NbV3Ni2 (Fmm2)

NbV3Ni2 was modelled from Ta2Ni (I4/mcm) by replacing 25% of the Ta by Nb in an ordered pattern, then replacing Ta by V.

Method
We optimised the atoms and lattice with plane-wave r2SCAN, keeping the symmetry. For comparison we relaxed it with the hybrid HSE06 and PBEsol.

Computing times, on virtual CPUs of a shared AMD EPYC server
Method | k-points | One run
r2SCAN | 9×9×9 | 67 s on 1 CPU
PBEsol | 9×9×9 | 47 s on 1 CPU
r2SCAN+rVV10 | 9×9×9 | 46 s on 1 CPU
HSE06 | 7×7×7 | 54 s on 4 CPUs
One run is the wall time to compute the 6-atom cell from scratch, at fixed geometry with those k-points, plus any analysis of its bands, orbitals and charges, which differs between methods.

The properties listed below are for a state with no moment on Ni. HSE06 tends to make a metal's bands too wide and its moments too large, so a GGA is often nearer to measurement. The density of states is a broadened average over interpolated bands, and can be 20% or more from the value at the Fermi level itself.

Structure
data_NbV3Ni2
_symmetry_space_group_name_H-M 'Fmm2'
_symmetry_Int_Tables_number 42
_cell_length_a 4.667
_cell_length_b 8.368
_cell_length_c 8.205
_cell_angle_alpha 90
_cell_angle_beta 90
_cell_angle_gamma 90
loop_
_atom_site_label
_atom_site_fract_x
_atom_site_fract_y
_atom_site_fract_z
Ni1 0.25 0.25 0.2539
Nb1 0 0 0.1501
V1 0 0 0.8393
V2 0 0.3452 0.0014

Stability
At 0 K, r2SCAN finds no imaginary vibration at the zone centre.

Properties
Property | Method and value
Formation energy (eV/atom) | r2SCAN gives −0.063, HSE06 gives 0.001, PBEsol gives −0.071
Volume per atom (Å³) | r2SCAN gives 13.35, HSE06 gives 13.20, PBEsol gives 13.13
Bulk modulus (GPa) | HSE06 gives 207, PBEsol gives 212
Density of states at E_F (states/eV per atom) | r2SCAN gives 1.11, HSE06 gives 0.77, PBEsol gives 1.21
Shear modulus (GPa) | PBEsol gives 73
Debye temperature from elasticity (K) | PBEsol gives 439

It has no band gap in r2SCAN, and the states at the Fermi level are mainly V d. It has none in HSE06 either.